Relaxed structures: Li2LaIn

In Li2LaIn, every La atom was replaced by Nd or Gd. Each began in the structure of Li2LaIn, and the atoms and the lattice relaxed within its symmetry.

Li2NdIn (Fm-3m), spin-polarized, not the ground state, relaxed in PBE (VASP):
{"group": "Fm-3m", "cell": {"a": 7.078}, "sites": [["In", "4a", 0, 0, 0], ["Li", "8c", 0.25, 0.25, 0.25], ["Nd", "4b", 0, 0, 0.5]]}
